Relaxed structures: ZrHfCN

Biaxial strain was applied to ZrHfCN in the (010) plane. Positive strain is tensile. Indices refer to the conventional cell of the ordered crystal (Cm). The atoms and the rest of the lattice relaxed, so that the only stress is the imposed one.

ZrHfCN (Cm), relaxed in revPBE (SIESTA):
{"group": "Cm", "cell": {"a": 10.899, "b": 3.287, "c": 5.693, "beta": 100.02}, "sites": [["C", "2a", 0.1242, 0.5, 0.877], ["C", "2a", 0.3745, 0.5, 0.6275], ["Hf", "2a", 0.0011, 0, 0.997], ["Hf", "2a", 0.2499, 0, 0.7502], ["N", "2a", 0.1262, 0, 0.3731], ["N", "2a", 0.3751, 0, 0.1219], ["Zr", "2a", 0.2499, 0.5, 0.2505], ["Zr", "2a", 0.499, 0, 0.5027]]}

ZrHfCN (Cm), +1% biaxial strain in the (010) plane, relaxed in r2SCAN (VASP):
{"group": "Cm", "cell": {"a": 10.926, "b": 3.245, "c": 5.706, "beta": 100.04}, "sites": [["C", "2a", 0.1241, 0.5, 0.8774], ["C", "2a", 0.3742, 0.5, 0.6289], ["Hf", "2a", 0.0007, 0, 0.9969], ["Hf", "2a", 0.2502, 0, 0.7507], ["N", "2a", 0.1261, 0, 0.3729], ["N", "2a", 0.3756, 0, 0.12], ["Zr", "2a", 0.2497, 0.5, 0.2504], ["Zr", "2a", 0.4994, 0, 0.5029]]}

ZrHfCN (Cm), +1% biaxial strain in the (010) plane, relaxed in PBE (VASP):
{"group": "Cm", "cell": {"a": 10.953, "b": 3.254, "c": 5.718, "beta": 100.04}, "sites": [["C", "2a", 0.1242, 0.5, 0.8772], ["C", "2a", 0.3744, 0.5, 0.6281], ["Hf", "2a", 0.0007, 0, 0.9974], ["Hf", "2a", 0.25, 0, 0.7504], ["N", "2a", 0.1261, 0, 0.3732], ["N", "2a", 0.3754, 0, 0.1207], ["Zr", "2a", 0.2498, 0.5, 0.2504], ["Zr", "2a", 0.4994, 0, 0.5027]]}

ZrHfCN (Cm), +1% biaxial strain in the (010) plane, relaxed in revPBE (SIESTA):
{"group": "Cm", "cell": {"a": 11.008, "b": 3.271, "c": 5.75, "beta": 100.02}, "sites": [["C", "2a", 0.1242, 0.5, 0.8771], ["C", "2a", 0.3745, 0.5, 0.6276], ["Hf", "2a", 0.0011, 0, 0.9962], ["Hf", "2a", 0.25, 0, 0.7505], ["N", "2a", 0.1262, 0, 0.373], ["N", "2a", 0.3752, 0, 0.1217], ["Zr", "2a", 0.2498, 0.5, 0.2506], ["Zr", "2a", 0.499, 0, 0.5032]]}

ZrHfCN (Cm), +2% biaxial strain in the (010) plane, relaxed in r2SCAN (VASP):
{"group": "Cm", "cell": {"a": 11.034, "b": 3.23, "c": 5.762, "beta": 100.04}, "sites": [["C", "2a", 0.1241, 0.5, 0.8775], ["C", "2a", 0.3741, 0.5, 0.6289], ["Hf", "2a", 0.0006, 0, 0.9961], ["Hf", "2a", 0.2503, 0, 0.751], ["N", "2a", 0.1261, 0, 0.3728], ["N", "2a", 0.3757, 0, 0.1198], ["Zr", "2a", 0.2496, 0.5, 0.2504], ["Zr", "2a", 0.4995, 0, 0.5034]]}

ZrHfCN (Cm), +2% biaxial strain in the (010) plane, relaxed in PBE (VASP):
{"group": "Cm", "cell": {"a": 11.062, "b": 3.238, "c": 5.775, "beta": 100.04}, "sites": [["C", "2a", 0.1242, 0.5, 0.8773], ["C", "2a", 0.3743, 0.5, 0.6282], ["Hf", "2a", 0.0006, 0, 0.9967], ["Hf", "2a", 0.2501, 0, 0.7506], ["N", "2a", 0.1261, 0, 0.3731], ["N", "2a", 0.3755, 0, 0.1205], ["Zr", "2a", 0.2497, 0.5, 0.2504], ["Zr", "2a", 0.4995, 0, 0.5032]]}

ZrHfCN (Cm), +2% biaxial strain in the (010) plane, relaxed in revPBE (SIESTA):
{"group": "Cm", "cell": {"a": 11.117, "b": 3.255, "c": 5.807, "beta": 100.02}, "sites": [["C", "2a", 0.1242, 0.5, 0.8772], ["C", "2a", 0.3744, 0.5, 0.6277], ["Hf", "2a", 0.001, 0, 0.9956], ["Hf", "2a", 0.2501, 0, 0.7506], ["N", "2a", 0.1262, 0, 0.3729], ["N", "2a", 0.3753, 0, 0.1217], ["Zr", "2a", 0.2497, 0.5, 0.2506], ["Zr", "2a", 0.4991, 0, 0.5038]]}

ZrHfCN (Cm), +3% biaxial strain in the (010) plane, relaxed in r2SCAN (VASP):
{"group": "Cm", "cell": {"a": 11.142, "b": 3.216, "c": 5.819, "beta": 100.04}, "sites": [["C", "2a", 0.1241, 0.5, 0.8776], ["C", "2a", 0.3741, 0.5, 0.6291], ["Hf", "2a", 0.0004, 0, 0.9953], ["Hf", "2a", 0.2505, 0, 0.7513], ["N", "2a", 0.126, 0, 0.3727], ["N", "2a", 0.3758, 0, 0.1196], ["Zr", "2a", 0.2494, 0.5, 0.2504], ["Zr", "2a", 0.4996, 0, 0.504]]}

ZrHfCN (Cm), +3% biaxial strain in the (010) plane, relaxed in PBE (VASP):
{"group": "Cm", "cell": {"a": 11.17, "b": 3.223, "c": 5.832, "beta": 100.04}, "sites": [["C", "2a", 0.1242, 0.5, 0.8773], ["C", "2a", 0.3743, 0.5, 0.6283], ["Hf", "2a", 0.0004, 0, 0.9958], ["Hf", "2a", 0.2503, 0, 0.7509], ["N", "2a", 0.1261, 0, 0.3731], ["N", "2a", 0.3756, 0, 0.1203], ["Zr", "2a", 0.2495, 0.5, 0.2504], ["Zr", "2a", 0.4997, 0, 0.5038]]}

ZrHfCN (Cm), +3% biaxial strain in the (010) plane, relaxed in revPBE (SIESTA):
{"group": "Cm", "cell": {"a": 11.226, "b": 3.241, "c": 5.864, "beta": 100.02}, "sites": [["C", "2a", 0.1242, 0.5, 0.8772], ["C", "2a", 0.3744, 0.5, 0.6279], ["Hf", "2a", 0.0008, 0, 0.9947], ["Hf", "2a", 0.2502, 0, 0.7509], ["N", "2a", 0.1262, 0, 0.3729], ["N", "2a", 0.3753, 0, 0.1214], ["Zr", "2a", 0.2495, 0.5, 0.2507], ["Zr", "2a", 0.4993, 0, 0.5043]]}

ZrHfCN (Cm), +3% biaxial strain in the (010) plane, other dimensions held, relaxed in r2SCAN (VASP):
{"group": "Cm", "cell": {"a": 11.142, "b": 3.262, "c": 5.819, "beta": 100.04}, "sites": [["C", "2a", 0.124, 0.5, 0.8776], ["C", "2a", 0.3741, 0.5, 0.6292], ["Hf", "2a", 0.0007, 0, 0.9953], ["Hf", "2a", 0.2506, 0, 0.7514], ["N", "2a", 0.1262, 0, 0.3725], ["N", "2a", 0.3756, 0, 0.1194], ["Zr", "2a", 0.2492, 0.5, 0.2505], ["Zr", "2a", 0.4994, 0, 0.504]]}

ZrHfCN (Cm), +3% biaxial strain in the (010) plane, other dimensions held, relaxed in PBE (VASP):
{"group": "Cm", "cell": {"a": 11.17, "b": 3.271, "c": 5.832, "beta": 100.04}, "sites": [["C", "2a", 0.1241, 0.5, 0.8773], ["C", "2a", 0.3744, 0.5, 0.6285], ["Hf", "2a", 0.0007, 0, 0.9958], ["Hf", "2a", 0.2504, 0, 0.751], ["N", "2a", 0.1262, 0, 0.3729], ["N", "2a", 0.3754, 0, 0.1202], ["Zr", "2a", 0.2494, 0.5, 0.2505], ["Zr", "2a", 0.4994, 0, 0.5038]]}

ZrHfCN (Cm), +3% biaxial strain in the (010) plane, other dimensions held, relaxed in revPBE (SIESTA):
{"group": "Cm", "cell": {"a": 11.226, "b": 3.287, "c": 5.864, "beta": 100.02}, "sites": [["C", "2a", 0.1241, 0.5, 0.8772], ["C", "2a", 0.3745, 0.5, 0.628], ["Hf", "2a", 0.0012, 0, 0.9947], ["Hf", "2a", 0.2503, 0, 0.751], ["N", "2a", 0.1263, 0, 0.3728], ["N", "2a", 0.3751, 0, 0.1213], ["Zr", "2a", 0.2494, 0.5, 0.2508], ["Zr", "2a", 0.499, 0, 0.5043]]}
